Relaxed structures: Co3Si

In Co3Si, every Si atom was replaced by Ga or Pb. Each began in the structure of Co3Si, and the atoms and the lattice relaxed within its symmetry.

Co3Si (Cmcm), spin-polarized, relaxed in PBEsol (our DFT code):
{"group": "Cmcm", "cell": {"a": 6.193, "b": 7.331, "c": 3.641}, "sites": [["Co", "4c", 0, 0.1021, 0.75], ["Co", "8g", 0.2193, 0.3813, 0.75], ["Si", "4c", 0, 0.3351, 0.25]]}

Co3Si (Cmcm), spin-polarized, relaxed in SOGGA11 (VASP):
{"group": "Cmcm", "cell": {"a": 6.344, "b": 7.584, "c": 3.718}, "sites": [["Co", "4c", 0, 0.1006, 0.75], ["Co", "8g", 0.216, 0.3812, 0.75], ["Si", "4c", 0, 0.3287, 0.25]]}

Co3Si (Cmcm), spin-polarized, relaxed in HSE06 (our DFT code) (doubtful):
{"group": "Cmcm", "cell": {"a": 6.681, "b": 7.665, "c": 3.625}, "sites": [["Co", "4c", 0, 0.1149, 0.75], ["Co", "8g", 0.2242, 0.3816, 0.75], ["Si", "4c", 0, 0.3321, 0.25]]}

Co3Ga (Cmcm), spin-polarized, relaxed in PBEsol (our DFT code) (doubtful):
{"group": "Cmcm", "cell": {"a": 6.468, "b": 7.39, "c": 3.67}, "sites": [["Co", "4c", 0, 0.1081, 0.75], ["Co", "8g", 0.2416, 0.38, 0.75], ["Ga", "4c", 0, 0.3545, 0.25]]}

Co3Pb (Cmcm), spin-polarized, unstable to distortion according to a learned potential, relaxed in SOGGA11 (VASP):
{"group": "Cmcm", "cell": {"a": 7.19, "b": 8.383, "c": 3.912}, "sites": [["Co", "4c", 0, 0.0918, 0.75], ["Co", "8g", 0.2498, 0.4001, 0.75], ["Pb", "4c", 0, 0.3342, 0.25]]}

Co3Pb (Cmcm), spin-polarized, unstable to distortion according to a learned potential, relaxed in r2SCAN (our DFT code) (doubtful):
{"group": "Cmcm", "cell": {"a": 7.093, "b": 8.884, "c": 3.766}, "sites": [["Co", "4c", 0, 0.0961, 0.75], ["Co", "8g", 0.2429, 0.0925, 0.25], ["Pb", "4c", 0, 0.3333, 0.25]]}

Co3Pb (Cmcm), spin-polarized, unstable to distortion according to a learned potential, relaxed in HSE06 (our DFT code) (doubtful):
{"group": "Cmcm", "cell": {"a": 7.342, "b": 8.496, "c": 3.973}, "sites": [["Co", "4c", 0, 0.1045, 0.75], ["Co", "8g", 0.244, 0.392, 0.75], ["Pb", "4c", 0, 0.3348, 0.25]]}

Co3Ga (Cmcm), held on the lattice of Co3Si, spin-polarized, relaxed in PBEsol (our DFT code):
{"group": "Cmcm", "cell": {"a": 6.193, "b": 7.33, "c": 3.641}, "sites": [["Co", "4c", 0, 0.1089, 0.75], ["Co", "8g", 0.2402, 0.3796, 0.75], ["Ga", "4c", 0, 0.3555, 0.25]]}

Co3Ga (Cmcm), held on the lattice of Co3Si, spin-polarized, relaxed in HSE06 (our DFT code) (doubtful):
{"group": "Cmcm", "cell": {"a": 6.682, "b": 7.674, "c": 3.623}, "sites": [["Co", "4c", 0, 0.1175, 0.75], ["Co", "8g", 0.2444, 0.3768, 0.75], ["Ga", "4c", 0, 0.3626, 0.25]]}
